Relaxed structures: TiTaNbCo9

Biaxial strain was applied to TiTaNbCo9 in the (001) plane. Positive strain is tensile. The atoms and the rest of the lattice relaxed, so that the only stress is the imposed one.

TiTaNbCo9 (P4mm), relaxed in MS2 (VASP):
{"group": "P4mm", "cell": {"a": 3.577, "c": 10.711}, "sites": [["Co", "1b", 0.5, 0.5, 0.0006], ["Co", "1b", 0.5, 0.5, 0.3338], ["Co", "1b", 0.5, 0.5, 0.6653], ["Co", "2c", 0, 0.5, 0.1707], ["Co", "2c", 0, 0.5, 0.497], ["Co", "2c", 0, 0.5, 0.8322], ["Nb", "1a", 0, 0, 0.0029], ["Ta", "1a", 0, 0, 0.6633], ["Ti", "1a", 0, 0, 0.3342]]}

TiTaNbCo9 (P4mm), relaxed in PW91 (SIESTA):
{"group": "P4mm", "cell": {"a": 3.61, "c": 10.809}, "sites": [["Co", "1b", 0.5, 0.5, 0.0009], ["Co", "1b", 0.5, 0.5, 0.3331], ["Co", "1b", 0.5, 0.5, 0.6658], ["Co", "2c", 0, 0.5, 0.1698], ["Co", "2c", 0, 0.5, 0.4965], ["Co", "2c", 0, 0.5, 0.8337], ["Nb", "1a", 0, 0, 0.0031], ["Ta", "1a", 0, 0, 0.6637], ["Ti", "1a", 0, 0, 0.3335]]}

TiTaNbCo9 (P4mm), -2% biaxial strain in the (001) plane, relaxed in PBE (VASP):
{"group": "P4mm", "cell": {"a": 3.542, "c": 11.037}, "sites": [["Co", "1b", 0.5, 0.5, 0.0007], ["Co", "1b", 0.5, 0.5, 0.3332], ["Co", "1b", 0.5, 0.5, 0.666], ["Co", "2c", 0, 0.5, 0.1699], ["Co", "2c", 0, 0.5, 0.4965], ["Co", "2c", 0, 0.5, 0.8336], ["Nb", "1a", 0, 0, 0.0029], ["Ta", "1a", 0, 0, 0.6639], ["Ti", "1a", 0, 0, 0.3334]]}

TiTaNbCo9 (P4mm), -2% biaxial strain in the (001) plane, relaxed in PW91 (SIESTA):
{"group": "P4mm", "cell": {"a": 3.537, "c": 11.037}, "sites": [["Co", "1b", 0.5, 0.5, 0.0008], ["Co", "1b", 0.5, 0.5, 0.3332], ["Co", "1b", 0.5, 0.5, 0.6661], ["Co", "2c", 0, 0.5, 0.1698], ["Co", "2c", 0, 0.5, 0.4965], ["Co", "2c", 0, 0.5, 0.8336], ["Nb", "1a", 0, 0, 0.003], ["Ta", "1a", 0, 0, 0.6637], ["Ti", "1a", 0, 0, 0.3334]]}

TiTaNbCo9 (P4mm), -1% biaxial strain in the (001) plane, relaxed in PBE (VASP):
{"group": "P4mm", "cell": {"a": 3.579, "c": 10.927}, "sites": [["Co", "1b", 0.5, 0.5, 0.0008], ["Co", "1b", 0.5, 0.5, 0.3332], ["Co", "1b", 0.5, 0.5, 0.6659], ["Co", "2c", 0, 0.5, 0.1699], ["Co", "2c", 0, 0.5, 0.4965], ["Co", "2c", 0, 0.5, 0.8336], ["Nb", "1a", 0, 0, 0.0029], ["Ta", "1a", 0, 0, 0.6639], ["Ti", "1a", 0, 0, 0.3335]]}

TiTaNbCo9 (P4mm), -1% biaxial strain in the (001) plane, relaxed in PW91 (SIESTA):
{"group": "P4mm", "cell": {"a": 3.573, "c": 10.919}, "sites": [["Co", "1b", 0.5, 0.5, 0.001], ["Co", "1b", 0.5, 0.5, 0.3331], ["Co", "1b", 0.5, 0.5, 0.6658], ["Co", "2c", 0, 0.5, 0.1699], ["Co", "2c", 0, 0.5, 0.4964], ["Co", "2c", 0, 0.5, 0.8337], ["Nb", "1a", 0, 0, 0.0031], ["Ta", "1a", 0, 0, 0.6637], ["Ti", "1a", 0, 0, 0.3334]]}

TiTaNbCo9 (P4mm), +1% biaxial strain in the (001) plane, relaxed in PBE (VASP):
{"group": "P4mm", "cell": {"a": 3.651, "c": 10.718}, "sites": [["Co", "1b", 0.5, 0.5, 0.001], ["Co", "1b", 0.5, 0.5, 0.3331], ["Co", "1b", 0.5, 0.5, 0.6657], ["Co", "2c", 0, 0.5, 0.17], ["Co", "2c", 0, 0.5, 0.4964], ["Co", "2c", 0, 0.5, 0.8336], ["Nb", "1a", 0, 0, 0.003], ["Ta", "1a", 0, 0, 0.6638], ["Ti", "1a", 0, 0, 0.3335]]}

TiTaNbCo9 (P4mm), +1% biaxial strain in the (001) plane, relaxed in PW91 (SIESTA):
{"group": "P4mm", "cell": {"a": 3.646, "c": 10.7}, "sites": [["Co", "1b", 0.5, 0.5, 0.001], ["Co", "1b", 0.5, 0.5, 0.333], ["Co", "1b", 0.5, 0.5, 0.6657], ["Co", "2c", 0, 0.5, 0.1699], ["Co", "2c", 0, 0.5, 0.4964], ["Co", "2c", 0, 0.5, 0.8337], ["Nb", "1a", 0, 0, 0.0032], ["Ta", "1a", 0, 0, 0.6637], ["Ti", "1a", 0, 0, 0.3335]]}

TiTaNbCo9 (P4mm), +2% biaxial strain in the (001) plane, relaxed in PBE (VASP):
{"group": "P4mm", "cell": {"a": 3.687, "c": 10.613}, "sites": [["Co", "1b", 0.5, 0.5, 0.0011], ["Co", "1b", 0.5, 0.5, 0.3331], ["Co", "1b", 0.5, 0.5, 0.6656], ["Co", "2c", 0, 0.5, 0.1701], ["Co", "2c", 0, 0.5, 0.4963], ["Co", "2c", 0, 0.5, 0.8335], ["Nb", "1a", 0, 0, 0.003], ["Ta", "1a", 0, 0, 0.6637], ["Ti", "1a", 0, 0, 0.3335]]}

TiTaNbCo9 (P4mm), +2% biaxial strain in the (001) plane, relaxed in MS2 (VASP):
{"group": "P4mm", "cell": {"a": 3.649, "c": 10.519}, "sites": [["Co", "1b", 0.5, 0.5, 0.0009], ["Co", "1b", 0.5, 0.5, 0.3341], ["Co", "1b", 0.5, 0.5, 0.6652], ["Co", "2c", 0, 0.5, 0.1707], ["Co", "2c", 0, 0.5, 0.497], ["Co", "2c", 0, 0.5, 0.8322], ["Nb", "1a", 0, 0, 0.0029], ["Ta", "1a", 0, 0, 0.6633], ["Ti", "1a", 0, 0, 0.3339]]}

TiTaNbCo9 (P4mm), +2% biaxial strain in the (001) plane, relaxed in PW91 (SIESTA):
{"group": "P4mm", "cell": {"a": 3.682, "c": 10.59}, "sites": [["Co", "1b", 0.5, 0.5, 0.0013], ["Co", "1b", 0.5, 0.5, 0.3332], ["Co", "1b", 0.5, 0.5, 0.6656], ["Co", "2c", 0, 0.5, 0.1701], ["Co", "2c", 0, 0.5, 0.4962], ["Co", "2c", 0, 0.5, 0.8336], ["Nb", "1a", 0, 0, 0.0032], ["Ta", "1a", 0, 0, 0.6635], ["Ti", "1a", 0, 0, 0.3334]]}

TiTaNbCo9 (P4mm), +2% biaxial strain in the (001) plane, other dimensions held, relaxed in PBE (VASP):
{"group": "P4mm", "cell": {"a": 3.687, "c": 10.822}, "sites": [["Co", "1b", 0.5, 0.5, 0.0008], ["Co", "1b", 0.5, 0.5, 0.3332], ["Co", "1b", 0.5, 0.5, 0.6658], ["Co", "2c", 0, 0.5, 0.1696], ["Co", "2c", 0, 0.5, 0.4969], ["Co", "2c", 0, 0.5, 0.8335], ["Nb", "1a", 0, 0, 0.0029], ["Ta", "1a", 0, 0, 0.6639], ["Ti", "1a", 0, 0, 0.3336]]}

TiTaNbCo9 (P4mm), +2% biaxial strain in the (001) plane, other dimensions held, relaxed in PW91 (SIESTA):
{"group": "P4mm", "cell": {"a": 3.682, "c": 10.81}, "sites": [["Co", "1b", 0.5, 0.5, 0.0008], ["Co", "1b", 0.5, 0.5, 0.3329], ["Co", "1b", 0.5, 0.5, 0.666], ["Co", "2c", 0, 0.5, 0.1698], ["Co", "2c", 0, 0.5, 0.4965], ["Co", "2c", 0, 0.5, 0.8336], ["Nb", "1a", 0, 0, 0.0033], ["Ta", "1a", 0, 0, 0.6636], ["Ti", "1a", 0, 0, 0.3335]]}
